Relaxed structures: RhGaSe3

Sheets with different numbers of (001) layers were taken from layered RhGaSe3, stacked as in the bulk. Indices refer to the conventional cell of the ordered crystal (P21/m). Each sheet stands free in vacuum, and its atoms and in-plane lattice relaxed.

RhGaSe3 (P21/m), relaxed in rVV10 (our DFT code):
{"group": "P2_1/m", "cell": {"a": 6.502, "b": 3.834, "c": 9.487, "beta": 96.28}, "sites": [["Ga", "2e", 0.036, 0.75, 0.2504], ["Rh", "2e", 0.4453, 0.75, 0.8279], ["Se", "2e", 0.1388, 0.75, 0.6452], ["Se", "2e", 0.2786, 0.25, 0.953], ["Se", "2e", 0.4068, 0.75, 0.3068]]}

RhGaSe3 (P21/m), relaxed in r2SCAN+D3(BJ) (our DFT code):
{"group": "P2_1/m", "cell": {"a": 6.322, "b": 3.748, "c": 9.645, "beta": 97.53}, "sites": [["Ga", "2e", 0.0239, 0.75, 0.2509], ["Rh", "2e", 0.4525, 0.75, 0.8306], ["Se", "2e", 0.1442, 0.75, 0.6466], ["Se", "2e", 0.2801, 0.25, 0.9476], ["Se", "2e", 0.3976, 0.75, 0.2979]]}

A sheet of RhGaSe3 (P21/m), 1 layer, relaxed in HSE06+D3 (VASP):
10
Lattice="3.7379 0 0 0 6.2902 0 0 0 19.6894" pbc="T T F"
Se 0.934 4.841 6.401
Se 2.803 2.049 6.998
Ga 2.803 6.032 7.388
Rh 0.934 3.164 8.209
Se 2.803 4.404 9.295
Se 0.934 1.886 10.394
Rh 2.803 3.126 11.481
Ga 0.934 0.258 12.302
Se 0.934 4.241 12.691
Se 2.803 1.449 13.288

A sheet of RhGaSe3 (P21/m), 1 layer, relaxed in rVV10 (our DFT code):
10
Lattice="3.8284 0 0 0 6.4568 0 0 0 19.6894" pbc="T T F"
Se 0.957 5.1 6.403
Se 2.871 2.219 6.947
Ga 2.871 6.323 7.406
Rh 0.957 3.341 8.2
Se 2.871 4.58 9.352
Se 0.957 1.877 10.338
Rh 2.871 3.116 11.49
Ga 0.957 0.134 12.284
Se 0.957 4.238 12.743
Se 2.871 1.356 13.287

A sheet of RhGaSe3 (P21/m), 1 layer, relaxed in r2SCAN+D3(BJ) (our DFT code):
10
Lattice="3.749 0 0 0 6.3086 0 0 0 19.6894" pbc="T T F"
Se 0.937 4.933 6.427
Se 2.812 2.1 7.003
Ga 2.812 6.104 7.426
Rh 0.937 3.223 8.218
Se 2.812 4.463 9.334
Se 0.937 1.846 10.356
Rh 2.812 3.086 11.471
Ga 0.937 0.204 12.263
Se 0.937 4.209 12.687
Se 2.812 1.376 13.262

A sheet of RhGaSe3 (P21/m), 2 layers, relaxed in HSE06+D3 (VASP):
20
Lattice="3.7371 0 0 0 6.2897 0 0 0 29.1175" pbc="T T F"
Se 0.934 4.657 6.211
Se 2.803 1.866 6.809
Ga 2.803 5.848 7.198
Rh 0.934 2.981 8.019
Se 2.803 4.222 9.106
Se 0.934 1.696 10.202
Rh 2.803 2.934 11.289
Ga 0.934 0.053 12.105
Se 0.934 4.038 12.508
Se 2.803 1.255 13.078
Se 0.934 6.038 16.039
Se 2.803 3.255 16.609
Ga 2.803 0.951 17.013
Rh 0.934 4.36 17.828
Se 2.803 5.598 18.915
Se 0.934 3.072 20.011
Rh 2.803 4.313 21.098
Ga 0.934 1.446 21.919
Se 0.934 5.428 22.309
Se 2.803 2.637 22.906

A sheet of RhGaSe3 (P21/m), 2 layers, relaxed in rVV10 (our DFT code):
20
Lattice="3.8327 0 0 0 6.4738 0 0 0 29.1175" pbc="T T F"
Se 0.958 5.108 6.375
Se 2.875 2.213 6.918
Ga 2.875 6.329 7.376
Rh 0.958 3.338 8.166
Se 2.875 4.577 9.323
Se 0.958 1.846 10.275
Rh 2.875 3.064 11.441
Ga 0.958 0.039 12.194
Se 0.958 4.165 12.714
Se 2.875 1.28 13.184
Se 0.958 6.228 15.933
Se 2.875 3.342 16.404
Ga 2.875 0.995 16.924
Rh 0.958 4.443 17.676
Se 2.875 5.661 18.842
Se 0.958 2.931 19.794
Rh 2.875 4.169 20.952
Ga 0.958 1.178 21.742
Se 0.958 5.294 22.2
Se 2.875 2.399 22.743

A sheet of RhGaSe3 (P21/m), 2 layers, relaxed in r2SCAN+D3(BJ) (our DFT code):
20
Lattice="3.7497 0 0 0 6.3128 0 0 0 29.1175" pbc="T T F"
Se 0.937 4.808 6.352
Se 2.812 1.973 6.93
Ga 2.812 5.979 7.35
Rh 0.937 3.097 8.143
Se 2.812 4.339 9.259
Se 0.937 1.708 10.272
Rh 2.812 2.942 11.39
Ga 0.937 0.038 12.17
Se 0.937 4.05 12.62
Se 2.812 1.228 13.15
Se 0.937 6.093 15.967
Se 2.812 3.271 16.498
Ga 2.812 0.97 16.947
Rh 0.937 4.379 17.728
Se 2.812 5.613 18.846
Se 0.937 2.981 19.858
Rh 2.812 4.223 20.974
Ga 0.937 1.341 21.767
Se 0.937 5.348 22.188
Se 2.812 2.512 22.765

A sheet of RhGaSe3 (P21/m), 3 layers, relaxed in HSE06+D3 (VASP):
30
Lattice="3.7371 0 0 0 6.2897 0 0 0 38.5455" pbc="T T F"
Se 0.934 4.544 6.026
Se 2.803 1.753 6.624
Ga 2.803 5.734 7.013
Rh 0.934 2.868 7.834
Se 2.803 4.109 8.922
Se 0.934 1.584 10.017
Rh 2.803 2.821 11.105
Ga 0.934 6.231 11.921
Se 0.934 3.926 12.324
Se 2.803 1.142 12.895
Se 0.934 5.868 15.856
Se 2.803 3.082 16.421
Ga 2.803 0.778 16.83
Rh 0.934 4.184 17.641
Se 2.803 5.42 18.732
Se 0.934 2.877 19.814
Rh 2.803 4.114 20.905
Ga 0.934 1.23 21.716
Se 0.934 5.216 22.124
Se 2.803 2.43 22.69
Se 0.934 0.866 25.651
Se 2.803 4.372 26.222
Ga 2.803 2.067 26.625
Rh 0.934 5.476 27.441
Se 2.803 0.424 28.528
Se 0.934 4.189 29.624
Rh 2.803 5.43 30.711
Ga 0.934 2.563 31.532
Se 0.934 0.255 31.921
Se 2.803 3.754 32.519

A sheet of RhGaSe3 (P21/m), 3 layers, relaxed in rVV10 (our DFT code):
30
Lattice="3.8356 0 0 0 6.4851 0 0 0 38.5455" pbc="T T F"
Se 0.959 5.195 6.415
Se 2.877 2.292 6.955
Ga 2.877 6.417 7.414
Rh 0.959 3.418 8.201
Se 2.877 4.655 9.359
Se 0.959 1.916 10.3
Rh 2.877 3.129 11.469
Ga 0.959 0.093 12.212
Se 0.959 4.23 12.74
Se 2.877 1.335 13.201
Se 0.959 6.287 15.943
Se 2.877 3.386 16.383
Ga 2.877 1.039 16.93
Rh 0.959 4.478 17.658
Se 2.877 5.681 18.844
Se 0.959 2.874 19.701
Rh 2.877 4.078 20.888
Ga 0.959 1.032 21.616
Se 0.959 5.17 22.163
Se 2.877 2.269 22.603
Se 0.959 0.736 25.345
Se 2.877 4.325 25.805
Ga 2.877 1.977 26.333
Rh 0.959 5.426 27.077
Se 2.877 0.154 28.246
Se 0.959 3.901 29.186
Rh 2.877 5.137 30.345
Ga 0.959 2.138 31.132
Se 0.959 6.264 31.591
Se 2.877 3.36 32.13

A sheet of RhGaSe3 (P21/m), 3 layers, relaxed in r2SCAN+D3(BJ) (our DFT code):
30
Lattice="3.7506 0 0 0 6.3145 0 0 0 38.5455" pbc="T T F"
Se 0.938 4.795 6.289
Se 2.813 1.956 6.86
Ga 2.813 5.965 7.288
Rh 0.938 3.078 8.075
Se 2.813 4.317 9.193
Se 0.938 1.678 10.197
Rh 2.813 2.909 11.317
Ga 0.938 0.002 12.093
Se 0.938 4.016 12.546
Se 2.813 1.189 13.075
Se 0.938 5.982 15.899
Se 2.813 3.155 16.427
Ga 2.813 0.854 16.881
Rh 0.938 4.261 17.656
Se 2.813 5.493 18.778
Se 0.938 2.837 19.767
Rh 2.813 4.069 20.89
Ga 0.938 1.162 21.664
Se 0.938 5.175 22.118
Se 2.813 2.348 22.647
Se 0.938 0.827 25.471
Se 2.813 4.314 25.999
Ga 2.813 2.014 26.453
Rh 0.938 5.421 27.228
Se 2.813 0.338 28.349
Se 0.938 4.013 29.352
Rh 2.813 5.252 30.47
Ga 0.938 2.366 31.258
Se 0.938 0.06 31.685
Se 2.813 3.536 32.256
